Relaxed structures: Ga2Al5As7

One point defect at a time was put into Ga2Al5As7: Ga-on-Al antisite (site 3 of 3); Ga vacancy; As vacancy (site 2 of 4). The perfect cell has 28 atoms. Its lattice was held, and the atoms relaxed.

Ga2Al5As7 (P1), relaxed in PBEsol (GPAW):
28
Lattice="2.843 0.8999 -6.294 8.5286 -0.8986 6.2944 -5.6848 -8.9923 -0.0008" pbc="T T T"
As 1.833 -4.491 -4.502
As -1.02 -7.191 -3.598
Al 3.251 -2.695 -3.598
Ga 0.408 -5.393 -2.7
As 1.832 -0.899 -2.694
Al -2.436 -8.091 -1.799
Al 3.249 -8.09 -1.799
As -1.017 -3.59 -1.797
As 4.669 -3.59 -1.797
As 1.831 -6.293 -0.897
Al 0.407 -1.796 -0.9
Al 6.093 -1.796 -0.9
As -1.011 -8.989 -0.005
As 4.674 -8.988 -0.005
Al -2.435 -4.494 -0.002
Al 3.251 -4.494 -0.001
Al 0.406 -7.192 0.896
Al 6.092 -7.191 0.896
As 1.826 -2.699 0.895
As 7.511 -2.699 0.895
As 4.676 -5.39 1.792
Ga 3.25 -0.897 1.799
Ga 8.936 -0.897 1.799
As 1.823 -8.09 2.696
Al 6.094 -3.594 2.696
Ga 3.251 -6.292 3.594
As 4.675 -1.798 3.6
As 4.674 -7.192 5.397

A neutral Ga-on-Al antisite (site 3 of 3) in Ga2Al5As7 (P1), 28-atom cell, relaxed in PBEsol (GPAW):
28
Lattice="2.843 0.8999 -6.294 8.5286 -0.8986 6.2944 -5.6848 -8.9923 -0.0008" pbc="T T T"
As 1.834 -4.492 -4.502
As -1.019 -7.191 -3.598
Al 3.251 -2.695 -3.598
Ga 0.408 -5.392 -2.701
As 1.833 -0.898 -2.695
Al -2.436 -8.09 -1.799
Al 3.252 -8.089 -1.799
As -1.014 -3.592 -1.792
As 4.668 -3.591 -1.797
As 1.831 -6.293 -0.897
Al 0.408 -1.794 -0.901
Al 6.09 -1.797 -0.9
As -1.012 -8.988 -0.006
As 4.674 -8.988 -0.005
Al -2.436 -4.497 -0.001
Al 3.249 -4.492 -0.002
Al 0.407 -7.193 0.896
Al 6.094 -7.192 0.897
As 1.825 -2.699 0.895
As 7.514 -2.697 0.891
As 4.672 -5.394 1.791
Ga 3.251 -0.898 1.799
Ga 8.936 -0.897 1.799
As 1.824 -8.09 2.695
Ga 6.094 -3.595 2.697
Ga 3.251 -6.292 3.594
As 4.672 -1.794 3.603
As 4.674 -7.192 5.397

A neutral Ga vacancy in Ga2Al5As7 (P1), 28-atom cell, relaxed in PBEsol (GPAW):
27
Lattice="2.843 0.8999 -6.294 8.5286 -0.8986 6.2944 -5.6848 -8.9923 -0.0008" pbc="T T T"
As 1.884 -4.522 -4.493
As -1.031 -7.188 -3.59
Al 3.164 -2.598 -3.594
As 1.629 -0.752 -2.849
Ga 0.421 -5.397 -2.697
Al -2.496 -8.103 -1.819
Al 3.343 -8.117 -1.805
As -1.011 -3.593 -1.789
As 4.641 -3.567 -1.819
As 1.864 -6.32 -0.907
Al 6.152 -1.822 -0.86
Al 0.363 -1.721 -0.915
Al -2.438 -4.457 0.038
Al 3.237 -4.483 -0.002
As 4.672 -0.017 -0.017
As 10.219 -0.069 0.148
Al 0.491 -7.273 0.93
Al 6.033 -7.234 0.899
As 1.795 -2.672 0.879
As 7.653 -2.555 0.978
As 4.679 -5.372 1.794
Ga 3.246 -0.897 1.802
As 2.048 -8.345 2.612
Al 6.144 -3.554 2.672
Ga 3.199 -6.337 3.554
As 4.69 -1.791 3.602
As 4.634 -7.172 5.413

A neutral As vacancy (site 2 of 4) in Ga2Al5As7 (P1), 28-atom cell, relaxed in PBEsol (GPAW):
27
Lattice="2.843 0.8999 -6.294 8.5286 -0.8986 6.2944 -5.6848 -8.9923 -0.0008" pbc="T T T"
As -0.97 -7.188 -3.589
Al 3.34 -2.489 -3.497
Ga 0.787 -5.456 -2.957
As 1.727 -0.832 -2.717
As -0.832 -3.729 -1.95
Al -2.405 -8.105 -1.79
Al 3.168 -8.043 -1.747
As 4.642 -3.596 -1.746
Al 0.341 -1.833 -0.924
Al 6.166 -1.8 -0.854
As 1.654 -6.324 -0.779
Al -2.102 -4.705 -0.015
Al 3.197 -4.593 0.016
As 10.328 0.004 -0.015
As -0.99 -8.955 0.051
Al 6.114 -7.23 0.908
As 7.664 -2.846 0.854
As 1.801 -2.735 0.859
Al -0.126 -6.792 1.085
Ga 8.783 -0.812 1.746
As 4.689 -5.411 1.797
Ga 3.238 -0.925 1.804
As 1.617 -7.952 2.659
Al 6.164 -3.636 2.68
Ga 3.236 -6.31 3.585
As 4.71 -1.834 3.587
As 4.704 -7.199 5.41
